Relaxed structures: RbMg4Bi3

In RbMg4Bi3, one Rb atom in 4 was replaced by K or Sr. All runs used one cell of 32 atoms, in which the atoms and the lattice relaxed.

RbMg4Bi3 (P4/mmm), relaxed in SG4 (VASP):
{"group": "P4/mmm", "cell": {"a": 4.786, "c": 11.116}, "sites": [["Bi", "1b", 0, 0, 0.5], ["Bi", "2h", 0.5, 0.5, 0.1843], ["Mg", "4i", 0, 0.5, 0.3331], ["Rb", "1a", 0, 0, 0]]}

RbMg4Bi3 (P4/mmm), relaxed in AM05 (VASP):
{"group": "P4/mmm", "cell": {"a": 4.812, "c": 11.337}, "sites": [["Bi", "1b", 0, 0, 0.5], ["Bi", "2h", 0.5, 0.5, 0.1896], ["Mg", "4i", 0, 0.5, 0.3352], ["Rb", "1a", 0, 0, 0]]}

K substituting for Rb in RbMg4Bi3 (P4/mmm), 1 in 4, relaxed in r2SCAN (our DFT code):
{"group": "I4/mmm", "cell": {"a": 9.609, "c": 22.684}, "sites": [["Bi", "4d", 0, 0.5, 0.25], ["Bi", "4e", 0, 0, 0.2507], ["Bi", "16m", 0.2492, 0.2492, 0.0963], ["K", "2a", 0, 0, 0], ["Mg", "16n", 0, 0.2496, 0.1681], ["Mg", "16n", 0, 0.2506, 0.3326], ["Rb", "2b", 0, 0, 0.5], ["Rb", "4c", 0, 0.5, 0]]}

K substituting for Rb in RbMg4Bi3 (P4/mmm), 1 in 4, relaxed in PBEsol (our DFT code):
{"group": "I4/mmm", "cell": {"a": 9.575, "c": 22.25}, "sites": [["Bi", "4d", 0, 0.5, 0.25], ["Bi", "4e", 0, 0, 0.2508], ["Bi", "16m", 0.249, 0.249, 0.0924], ["K", "2a", 0, 0, 0], ["Mg", "16n", 0, 0.2495, 0.1668], ["Mg", "16n", 0, 0.2507, 0.3341], ["Rb", "2b", 0, 0, 0.5], ["Rb", "4c", 0, 0.5, 0]]}

K substituting for Rb in RbMg4Bi3 (P4/mmm), 1 in 4, relaxed in SG4 (VASP):
{"group": "I4/mmm", "cell": {"a": 9.562, "c": 22.163}, "sites": [["Bi", "4d", 0, 0.5, 0.25], ["Bi", "4e", 0, 0, 0.2509], ["Bi", "16m", 0.2489, 0.2489, 0.0914], ["K", "2a", 0, 0, 0], ["Mg", "16n", 0, 0.2494, 0.1667], ["Mg", "16n", 0, 0.2507, 0.3342], ["Rb", "2b", 0, 0, 0.5], ["Rb", "4c", 0, 0.5, 0]]}

K substituting for Rb in RbMg4Bi3 (P4/mmm), 1 in 4, relaxed in HSE06 (our DFT code):
{"group": "I4/mmm", "cell": {"a": 9.58, "c": 22.838}, "sites": [["Bi", "4d", 0, 0.5, 0.25], ["Bi", "4e", 0, 0, 0.2507], ["Bi", "16m", 0.249, 0.249, 0.0961], ["K", "2a", 0, 0, 0], ["Mg", "16n", 0, 0.2495, 0.1682], ["Mg", "16n", 0, 0.2506, 0.3326], ["Rb", "2b", 0, 0, 0.5], ["Rb", "4c", 0, 0.5, 0]]}

K substituting for Rb in RbMg4Bi3 (P4/mmm), 1 in 4, relaxed in LDA (SIESTA):
{"group": "I4/mmm", "cell": {"a": 9.469, "c": 21.983}, "sites": [["Bi", "4d", 0, 0.5, 0.25], ["Bi", "4e", 0, 0, 0.2509], ["Bi", "16m", 0.2488, 0.2488, 0.0899], ["K", "2a", 0, 0, 0], ["Mg", "16n", 0, 0.2494, 0.166], ["Mg", "16n", 0, 0.2507, 0.335], ["Rb", "2b", 0, 0, 0.5], ["Rb", "4c", 0, 0.5, 0]]}

Sr substituting for Rb in RbMg4Bi3 (P4/mmm), 1 in 4, relaxed in r2SCAN (our DFT code):
{"group": "I4/mmm", "cell": {"a": 9.562, "c": 22.388}, "sites": [["Bi", "4d", 0, 0.5, 0.25], ["Bi", "4e", 0, 0, 0.2567], ["Bi", "16m", 0.2429, 0.2429, 0.0926], ["Mg", "16n", 0, 0.2463, 0.1698], ["Mg", "16n", 0, 0.2555, 0.3376], ["Rb", "2b", 0, 0, 0.5], ["Rb", "4c", 0, 0.5, 0], ["Sr", "2a", 0, 0, 0]]}

Sr substituting for Rb in RbMg4Bi3 (P4/mmm), 1 in 4, relaxed in PBEsol (our DFT code):
{"group": "I4/mmm", "cell": {"a": 9.53, "c": 22.025}, "sites": [["Bi", "4d", 0, 0.5, 0.25], ["Bi", "4e", 0, 0, 0.2573], ["Bi", "16m", 0.2425, 0.2425, 0.0888], ["Mg", "16n", 0, 0.2456, 0.1687], ["Mg", "16n", 0, 0.2556, 0.339], ["Rb", "2b", 0, 0, 0.5], ["Rb", "4c", 0, 0.5, 0], ["Sr", "2a", 0, 0, 0]]}

Sr substituting for Rb in RbMg4Bi3 (P4/mmm), 1 in 4, relaxed in SG4 (VASP):
{"group": "I4/mmm", "cell": {"a": 9.515, "c": 21.917}, "sites": [["Bi", "4d", 0, 0.5, 0.25], ["Bi", "4e", 0, 0, 0.258], ["Bi", "16m", 0.242, 0.242, 0.0882], ["Mg", "16n", 0, 0.2453, 0.1691], ["Mg", "16n", 0, 0.2565, 0.3391], ["Rb", "2b", 0, 0, 0.5], ["Rb", "4c", 0, 0.5, 0], ["Sr", "2a", 0, 0, 0]]}

Sr substituting for Rb in RbMg4Bi3 (P4/mmm), 1 in 4, relaxed in AM05 (VASP):
{"group": "I4/mmm", "cell": {"a": 9.562, "c": 22.258}, "sites": [["Bi", "4d", 0, 0.5, 0.25], ["Bi", "4e", 0, 0, 0.2572], ["Bi", "16m", 0.2426, 0.2426, 0.0894], ["Mg", "16n", 0, 0.2453, 0.1688], ["Mg", "16n", 0, 0.2557, 0.3386], ["Rb", "2b", 0, 0, 0.5], ["Rb", "4c", 0, 0.5, 0], ["Sr", "2a", 0, 0, 0]]}

Sr substituting for Rb in RbMg4Bi3 (P4/mmm), 1 in 4, relaxed in HSE06 (our DFT code):
{"group": "I4/mmm", "cell": {"a": 9.521, "c": 22.469}, "sites": [["Bi", "4d", 0, 0.5, 0.25], ["Bi", "4e", 0, 0, 0.2566], ["Bi", "16m", 0.243, 0.243, 0.0915], ["Mg", "16n", 0, 0.2455, 0.169], ["Mg", "16n", 0, 0.2548, 0.3383], ["Rb", "2b", 0, 0, 0.5], ["Rb", "4c", 0, 0.5, 0], ["Sr", "2a", 0, 0, 0]]}

Sr substituting for Rb in RbMg4Bi3 (P4/mmm), 1 in 4, relaxed in LDA (SIESTA):
{"group": "I4/mmm", "cell": {"a": 9.436, "c": 21.864}, "sites": [["Bi", "4d", 0, 0.5, 0.25], ["Bi", "4e", 0, 0, 0.2581], ["Bi", "16m", 0.2414, 0.2414, 0.087], ["Mg", "16n", 0, 0.246, 0.169], ["Mg", "16n", 0, 0.2562, 0.34], ["Rb", "2b", 0, 0, 0.5], ["Rb", "4c", 0, 0.5, 0], ["Sr", "2a", 0, 0, 0]]}
